WCoNiSi6 (P3m1)

This crystal was modelled from RuCoNiSi6 (P3m1; itself made from NiSi2 by substitution) by replacing Ru by W.

Structure relaxed by PBEsol in the program VASP. Relaxed separately: the machine-learned potential MACE-MPA-0.

Computing times, on virtual CPUs of a shared server
Method | k-points | One run
PBEsol (VASP) | 9×9×3 | 2 min on 1 CPU
MACE-MPA-0 | n/a | under 1 s on 1 CPU
One run is the wall time to compute the 9-atom cell from scratch, at fixed geometry with those k-points, plus any analysis of its bands, orbitals and charges, which differs between methods.

A machine-learned potential finds that this structure, once disturbed, distorts and gains at least 20 meV per atom. The density of states is a broadened average over interpolated bands, and can be 20% or more from the value at the Fermi level itself. The properties listed below are for a state with no moment on Co or Ni.

The crystal is trigonal (P3m1). Its primitive cell in POSCAR format:
WCoNiSi6
1.0
3.6946 0 0
-1.8473 3.1996 0
0 0 10.4203
Si Co Ni W
6 1 1 1
Direct
0.6667 0.3333 0.0748
0 0 0.2056
0.3333 0.6667 0.4654
0.6667 0.3333 0.596
0 0 0.7592
0.3333 0.6667 0.899
0.3333 0.6667 0.681
0 0 0.9865
0.6667 0.3333 0.3325

At 0 K, MACE-MPA-0 finds it unstable, with imaginary vibration in a supercell of 36 atoms (down to 123i cm⁻¹).

Property | PBEsol | MACE-MPA-0
Formation energy (eV/atom) | −0.305 | −0.212
Volume per atom (Å³) | 13.69 | 13.88
Bulk modulus (GPa) | n/a | 159
Density of states at E_F (states/eV per atom) | 0.28 | n/a

It has no band gap in PBEsol.